Trigonal Tl6Ti2VF18 from first principles

The starting structure is that of Na2TiF6 (P-3m1), with the Ti on one of its sites replaced by V, and Na replaced by Tl.

VASP relaxed the atoms and the lattice in PBE+U, with PBE PAW potentials (F, Ti_pv, V_pv, Tl_d), a 520 eV cutoff, Gaussian smearing of 0.05 eV, U = 3.25 eV on V d and 3×3×5 k-points along the computed cell's own vectors. r2SCAN was run once at that geometry, with no U, from the same starting spins. The spins are collinear and spin–orbit coupling is left out, so no moment has an orbital part. An atom's moment is the part within a sphere round it, so the atoms' moments needn't add up to the cell's. In a test, such moments on V to Ni lay typically 0.2 to 0.4 μB from measured ordered moments.

Computing times, on virtual CPUs of a shared Intel Xeon server
Method | k-points | Work | Runs | Total CPU time
PBE+U (VASP) | 3×3×5 | 1 cell of 27 atoms, relaxed | 2 | 1.7 h
r2SCAN (VASP) | 3×3×5 | 1 cell of 27 atoms, fixed geometry | 1 | 3 h
A total includes any relaxation, mostly from another method's geometry, and further runs for band edges, spin states, other properties or references, whose cells and meshes can differ.

The PBE+U formation energy is against the pure elements, each relaxed by the same method but with no U on V. It includes the fitted corrections of Wang et al. (2021) that the Materials Project uses: −0.462 eV for each F and −1.700 eV for each V. In a test on known compounds, such values lay typically 0.05 eV per atom from measured enthalpies, and over 0.18 in one case of ten. It doesn't show whether the crystal is stable against other compounds.

The crystal is trigonal, P-3m1 (No. 164), with a = 11.151 Å, c = 5.126 Å. These and the sites are of the conventional cell, and the computed one has 27 atoms.

Element | Site | Position | Spin moment in PBE+U (μB) | Spin moment in r2SCAN (μB)
F | 6i | 0.1709, 0.5855, 0.3072 | 0.00 | 0.00
F | 6i | 0.5042, 0.2521, 0.2725 | 0.00 | 0.00
F | 6i | 0.0823, 0.1647, 0.1999 | 0.00 | 0.00
Ti | 2d | 2/3, 1/3, 0.4846 | 0.00 | 0.00
V | 1a | 0, 0, 0 | 0.99 | 0.98
Tl | 6g | 0, 0.3444, 0 | 0.00 | 0.00

Property | Method and value
Net spin moment of the 27-atom cell | PBE+U gives 1.00 μB, r2SCAN gives 1.00 μB
Formation energy | PBE+U gives −2.913 eV/atom
Volume | PBE+U gives 20.45 Å³ per atom

In PBE+U the state given has parallel spins, and a gap at the computed k-points. Its spins started with sizes of 0.6 μB on Ti and 3 μB on V. The crystal was relaxed from a start with parallel spins. No other order was tried, so the true one is left open. The relaxation kept the symmetry of the atoms and their starting spins. Any distortions of under 0.02 Å were then averaged out.